BaSr2Al2SnO9 (P-3m1)

This crystal was derived from Sr3Al2SnO9 (P-3m1) by replacing 33.3% of the Sr by Ba in an ordered pattern.

We optimised the atoms and lattice with plane-wave r2SCAN in VASP, keeping the symmetry. For comparison we relaxed it with the machine-learned potential MACE-MPA-0 and MS-B86bl (VASP).

Computing times, on virtual CPUs of a shared Intel Xeon server
Method | k-points | One run
r2SCAN (VASP) | 7×7×5 | 5.5 min on 4 CPUs
LAK (VASP) | 7×7×5 | 8.9 min on 2 CPUs
MS-B86bl (VASP) | 7×7×5 | 2.8 min on 8 CPUs
MACE-MPA-0 | n/a | under 1 s on 1 CPU
One run is the wall time to compute the 15-atom cell from scratch, at fixed geometry with those k-points, plus any analysis of its bands, orbitals and charges, which differs between methods.

MS-B86bl is a meta-GGA “made simple”, meant for molecules on metals. The density of states is a broadened average over interpolated bands, and can be 20% or more from the value at the Fermi level itself.

The crystal is trigonal (P-3m1). Its primitive cell in extended XYZ format, in Å:
15
Lattice="5.547 0 0 -2.7735 4.8038 0 0 0 6.8073" pbc="T T T"
O 2.773 0 0
O -1.387 2.402 0
O 1.387 2.402 0
O -1.319 3.964 4.568
O 4.092 0.84 2.239
O 0 1.68 4.568
O 2.773 3.124 2.239
O 1.319 3.964 4.568
O 1.455 0.84 2.239
Al 0 3.203 5.71
Al 2.773 1.601 1.098
Ba 0 0 0
Sr 0 3.203 2.251
Sr 2.773 1.601 4.556
Sn 0 0 3.404

Property | r2SCAN | MACE-MPA-0 | MS-B86bl
Formation energy (eV/atom) | −2.720 | −2.581 | −2.333
Volume per atom (Å³) | 12.09 | 12.47 | 12.41
Bulk modulus (GPa) | n/a | 148 | n/a
Density of states within 0.4 eV of E_F (states/eV per atom) | 0.64 | n/a | 0.65

It has no band gap in r2SCAN, and the states at the Fermi level are mainly O p. The hybrid HSE06 in the program VASP has no result, as it failed a test of convergence.

At 0 K, MACE-MPA-0 finds no imaginary vibration at the zone centre. Its r2SCAN energy of mixing from Sr3Al2SnO9 and Ba3Al2SnO9 in the P-3m1 structure is +8 meV/atom.